Crystal record: U4SbPN4 (Cmmm)

This crystal was modelled from U2SbN2 (I4/mmm) by replacing 50% of the Sb by P in an ordered pattern.

Structure relaxed by PBEsol in a DFT program. Also run on that structure: the hybrid HSE06.

Computing times, on virtual CPUs of a shared AMD EPYC server
Method | k-points | One run
PBEsol | 6×6×6 | 3.5 min on 1 CPU
HSE06 | 6×6×6 | 8.9 min on 16 CPUs
HISS | 6×6×6 | 8.1 min on 16 CPUs
One run is the wall time to compute the 10-atom cell from scratch, at fixed geometry with those k-points, plus any analysis of its bands, orbitals and charges, which differs between methods.

The formation energy's elemental references include orthorhombic P. In compounds of U, Np and Pu the orbital moment opposes the spin and is usually the larger, so a spin moment doesn't compare with a measured moment. Several 5f metals to which DFT gives moments, such as δ-Pu and UAl2, really have no magnetic order. Spin-orbit coupling is strong in a 5f shell, and a method leaves it out unless its name or settings say otherwise. Spin-orbit coupling splits 5f bands by about 1 eV, so the gaps, masses and densities of states of a method without it are rough. PBEsol: Without a Hubbard U, the 5f levels lie too near the Fermi level, and PBEsol's volumes for magnetic 5f compounds are typically 4 to 5% below the measured ones. HSE06: A partly filled 5f shell can settle in one of several states, which need not be the lowest, nor the same in every cell. HSE06 tends to make a metal's bands too wide and its moments too large, so a GGA is often nearer to measurement. The density of states is a broadened average over interpolated bands, and can be 20% or more from the value at the Fermi level itself. The spins were started parallel, and another order may lie lower.

The crystal is orthorhombic (Cmmm). Its primitive cell in extended XYZ format, in Å:
10
Lattice="3.7623 3.7623 0 3.7618 -3.7618 0 1.8812 1.8812 -5.8937" pbc="T T T"
N 1.881 0 -2.947
N 5.643 0.001 -2.947
N 3.762 1.881 -2.947
N 3.762 -1.881 -2.947
P 0 0 0
Sb 3.762 0 0
U 1.881 1.881 -1.774
U 5.643 1.881 -1.771
U 3.762 0 -4.123
U 3.762 3.762 -4.12

At 0 K, PBEsol finds almost no stiffness against one strain. Its PBEsol energy of mixing from U2SbN2 and U2PN2 in the I4/mmm structure is +35 meV/atom.

Formation energy (eV/atom): PBEsol gives −1.184
Spin moment per atom (μB): PBEsol gives 0.60, HSE06 gives 0.60
Volume per atom (Å³): PBEsol gives 16.68
Density of states within 0.4 eV of E_F (states/eV per atom): PBEsol gives 1.57, HSE06 gives 0.30

It has no band gap in PBEsol, and the states at the Fermi level are mainly U f. It has none in HSE06 either. rVV10 in a DFT program disagrees on the volume per atom, giving 18.10 Å³.